Crystal record: Mg3Cd4HgTe8 (Pm)

Mg3Cd4HgTe8 was derived from Mg3Cd4HgSe8 (Pm; itself made from CdSe by substitution) by replacing Se by Te.

How was it computed?
VASP relaxed the cell in LDA, with PBE PAW potentials (Mg, Cd, Te, Hg), a 450 eV cutoff, Gaussian smearing of 0.02 eV. That geometry also served for the hybrid HSE06@PBE (GPAW). A copy was also relaxed with the machine-learned potential MACE-MPA-0.

Computing times, on virtual CPUs of a shared server
Method | k-points | One run
LDA (VASP) | 3×5×2 | not given
GLLB-SC (GPAW) | 3×5×2 | 2.5 min on 2 CPUs
HSE06@PBE (GPAW) | 2×3×1 | 1.9 min on 4 CPUs
MACE-MPA-0 | n/a | under 1 s on 1 CPU
One run is the wall time to compute the 16-atom cell from scratch, at fixed geometry with those k-points, plus any analysis of its bands, orbitals and charges, which differs between methods.

Spin-orbit coupling is left out of the properties listed below, though the crystal holds Hg and Te.

Where are the atoms?
The crystal is monoclinic (Pm). Its primitive cell in extended XYZ format, in Å:
16
Lattice="-0.0014 7.8254 0 0 0 4.5427 14.8367 0.0017 0" pbc="T T T"
Mg 3.713 6.503 2.271
Mg 7.415 1.317 2.271
Mg 11.114 6.525 2.271
Te 6.478 6.541 2.271
Te 2.808 1.289 2.271
Te 13.883 6.497 2.271
Te 10.181 1.297 2.271
Te 6.513 2.6 0
Te 2.8 5.235 0
Te 13.902 2.608 0
Te 10.211 5.243 0
Cd 3.723 2.613 0
Cd 7.425 5.228 0
Cd 11.116 2.611 0
Cd 0.018 5.217 0
Hg 0.014 1.292 2.271

What does the calculation predict?
Method | Band gap (eV) | Formation energy (eV/atom) | Volume per atom (Å³) | Bulk modulus (GPa)
LDA | 0.82 | −0.504 | 32.96 | n/a
HSE06@PBE | 1.74 | n/a | n/a | n/a
MACE-MPA-0 | n/a | −0.604 | 36.13 | 34

In LDA the gap is direct; the valence edge is mainly Te p; the conduction edge is mainly Te s, Hg s and Cd s.

What is known of its stability?
At 0 K, MACE-MPA-0 finds no imaginary vibration in a supercell of 64 atoms.